Computed properties of Al2SeS (P21/m)

This crystal was built from In2SeS (P21/m; itself made from InSe by substitution) by replacing In by Al.

PBE+D3(BJ): plane-wave DFT (VASP), gave the structure
G0W0@PBE: many-body GW (VASP), at the PBE+D3(BJ) geometry
r2SCAN+D3(BJ): meta-GGA DFT (GPAW), at the PBE+D3(BJ) geometry

Computing times, on virtual CPUs of a shared server
Method | k-points | One run
PBE+D3(BJ) (VASP) | 6×7×3 | not given
r2SCAN+D3(BJ) (GPAW) | 6×7×3 | 1.7 min on 6 CPUs
HSE06@PBE (GPAW) | 4×4×2 | 2.1 min on 2 CPUs
G0W0@PBE (VASP) | 3×3×1 | not given
One run is the wall time to compute the 8-atom cell from scratch, at fixed geometry with those k-points, plus any analysis of its bands, orbitals and charges, which differs between methods.

The cell's proportions changed by 39% as it relaxed. The G0W0@PBE k-mesh misses a band edge, which was reached by a step of 0.17 eV along the PBE+D3(BJ) bands. The formation energy's elemental references include the S8 molecule.

The crystal is monoclinic (P21/m). Its primitive cell in fractional coordinates:
a, b, c = 5.193, 3.665, 9.941 Å; α, β, γ = 90°, 102.37°, 90°
S 0.7834 0.75 0.073
S 0.2166 0.25 0.927
Se 0.7197 0.75 0.4074
Se 0.2803 0.25 0.5926
Al 0.9385 0.75 0.8682
Al 0.603 0.75 0.6367
Al 0.397 0.25 0.3633
Al 0.0615 0.25 0.1318

Property | Method and value
Band gap (eV) | PBE+D3(BJ) gives 1.49, G0W0@PBE gives 2.45, r2SCAN+D3(BJ) gives 1.80
Formation energy (eV/atom) | PBE+D3(BJ) gives −0.727
Volume per atom (Å³) | PBE+D3(BJ) gives 23.10
Bulk modulus (GPa) | PBE+D3(BJ) gives 22

In PBE+D3(BJ) the gap is indirect; the valence edge is mainly S p and Se p. PBEsol+D3(BJ) in the program GPAW has no result, as it relaxes the crystal to another structure. Local-orbital LDA in the program SIESTA has no result, as it relaxes the crystal to another structure.

At 0 K, PBE+D3(BJ) finds no imaginary vibration at the zone centre.